Orthorhombic Li2HgGeS2Te2 from first principles

This crystal was built from Cu2HgGeS2Te2 (Fmm2) by replacing Cu by Li.

Method
We optimised the atoms and lattice with plane-wave r2SCAN in our DFT code, keeping the symmetry. For comparison we relaxed it with the hybrid HSE06 (our DFT code) and PBEsol (our DFT code).

Computing times, on virtual CPUs of a shared AMD EPYC server
Method | k-points | One run
r2SCAN (our DFT code) | 7×7×7 | 2 min on 1 CPU
PBEsol (our DFT code) | 7×7×7 | 86 s on 1 CPU
r2SCAN+rVV10 (VASP) | 7×7×7 | not given
HSE06 (our DFT code) | 7×7×7 | 83 s on 8 CPUs
One run is the wall time to compute the 8-atom cell from scratch, at fixed geometry with those k-points, plus any analysis of its bands, orbitals and charges, which differs between methods.

Spin-orbit coupling is left out of the properties listed below, though the crystal holds Hg and Te. The formation energy's elemental references include the S8 molecule.

Structure
The crystal is orthorhombic (Fmm2). Its primitive cell in fractional coordinates:
a, b, c = 7.257, 7.136, 5.991 Å; α, β, γ = 66.46°, 64.35°, 49.19°
S 0.6226 0.183 0.3774
S 0.183 0.6226 0.817
Li 0.4931 0.4931 0.0069
Li 0.9931 0.9931 0.5069
Ge 0.2903 0.2903 0.7097
Te 0.3752 0.9208 0.0792
Te 0.9208 0.3752 0.6248
Hg 0.7702 0.7702 0.2298

Properties
Band gap (eV): r2SCAN gives 0.56, HSE06 gives 1.06, PBEsol gives 0.13
Formation energy (eV/atom): r2SCAN gives −0.665, HSE06 gives −0.657, PBEsol gives −0.553
Volume per atom (Å³): r2SCAN gives 26.07, HSE06 gives 25.98, PBEsol gives 25.18
Bulk modulus (GPa): PBEsol gives 32
Shear modulus (GPa): PBEsol gives 13
Debye temperature from elasticity (K): PBEsol gives 183

In r2SCAN the gap is direct; the valence edge is mainly Te p.

Stability
At 0 K, r2SCAN finds a vibration that is very soft or unstable, though PBEsol finds no imaginary vibration at the zone centre.